Magnetic moments of Dy5Co2B6 (R-3m)

The starting structure is Materials Project mp-1105042.

Method
VASP relaxed the atoms and the lattice in PBE, with PBE PAW potentials (B, Co, Dy_3), a 520 eV cutoff, Gaussian smearing of 0.1 eV and 6×6×6 k-points along the computed cell's own vectors. The spins are collinear and spin–orbit coupling is left out, so no moment has an orbital part. An atom's moment is the part within a sphere round it, so the atoms' moments needn't add up to the cell's.

Computing times, on virtual CPUs of a shared Intel Xeon server
Method | k-points | Work | Runs | Total CPU time
PBE (VASP) | 6×6×6 | 1 cell of 13 atoms, relaxed | 7 | 3.6 h
A total includes any relaxation, mostly from another method's geometry, and further runs for band edges, spin states, other properties or references, whose cells and meshes can differ.

The 4f electrons of Dy are frozen in the core, as in Dy³⁺, so no computed moment includes theirs. By Hund's rules the free ion has 10 μB, from spin and orbit together, and a crystal's field can lower that. The PBE formation energy is against the pure elements, each relaxed by the same method, and has no fitted corrections. In a test on known compounds, such values lay typically 0.05 eV per atom from measured enthalpies, and over 0.18 in one case of ten. It doesn't show whether the crystal is stable against other compounds.

Structure
The crystal is trigonal, R-3m (No. 166, hexagonal axes), with a = 5.399 Å, c = 23.224 Å. These and the sites are of the conventional cell, and the computed one has 13 atoms.

Element | Site | Position | Spin moment in PBE, without the 4f electrons of Dy (μB)
B | 18g | 0, 0.3316, 1/2 | 0.00
Co | 6c | 0, 0, 0.1198 | 0.00
Dy | 3a | 0, 0, 0 | 0.00
Dy | 6c | 0, 0, 0.2515 | 0.00
Dy | 6c | 0, 0, 0.4162 | 0.00

Results
Net spin moment of the 13-atom cell, without the 4f electrons of Dy: PBE gives 0.00 μB
Formation energy: PBE gives −0.538 eV/atom
Volume: PBE gives 15.03 Å³ per atom

In PBE the state given has no atom with a moment of 0.1 μB or more, and no gap or one of under 0.1 eV. Its spins started with sizes of 2.5 μB on Co. The crystal was first relaxed from a start with parallel spins, and two other patterns of signs were then tried at that geometry. Both ended with much the same moments as the first. An order that wasn't tried may lie lower. The relaxation kept the symmetry of the atoms and their starting spins. Any distortions of under 0.02 Å were then averaged out.